Trigonal Sc2In2AlN5 from first principles

The starting structure is that of ScN (Fm-3m), with 2/5 of the Sc replaced by In and 1/5 of the Sc replaced by Al in one ordered arrangement.

We optimised the atoms and lattice with plane-wave PBEsol in VASP, keeping the symmetry. We then ran SCAN (VASP) on the result. For comparison we relaxed it with the machine-learned potential MACE-MPA-0.

Computing times, on virtual CPUs of a shared server
Method | k-points | One run
PBEsol (VASP) | 10×10×10 | 4.2 min on 2 CPUs
SCAN (VASP) | 10×10×10 | 9.8 min on 6 CPUs
MACE-MPA-0 | n/a | under 1 s on 1 CPU
One run is the wall time to compute the 10-atom cell from scratch, at fixed geometry with those k-points, plus any analysis of its bands, orbitals and charges, which differs between methods.

{"space_group": "R3m (No. 160, hexagonal axes)", "abc_angstrom": [3.175, 3.175, 38.44], "angles": [90, 90, 120], "sites": [["N", "3a", 0, 0, 0.7015], ["N", "3a", 0, 0, 0.0998], ["N", "3a", 0, 0, 0.506], ["N", "3a", 0, 0, 0.897], ["N", "3a", 0, 0, 0.2963], ["Al", "3a", 0, 0, 0.2011], ["Sc", "3a", 0, 0, 0.4005], ["Sc", "3a", 0, 0, 0.597], ["In", "3a", 0, 0, 0.9987], ["In", "3a", 0, 0, 0.8022]]}

Sc has 6 N at 2.21 to 2.24 Å; Al has 6 N at 2.13 to 2.15 Å; In has 6 N at 2.29 to 2.32 Å.

Band gap (eV): PBEsol gives 1.71, SCAN gives 2.22
Formation energy (eV/atom): PBEsol gives −0.967, MACE-MPA-0 gives −0.861
Volume per atom (Å³): PBEsol gives 11.19, MACE-MPA-0 gives 11.48
Bulk modulus (GPa): MACE-MPA-0 gives 189
Harmonic-mean electron mass (m_e): PBEsol gives 0.589

In PBEsol the gap is indirect; the valence edge is mainly N p; the conduction edge is mainly Sc d.

At 0 K, MACE-MPA-0 finds no imaginary vibration in a supercell of 40 atoms.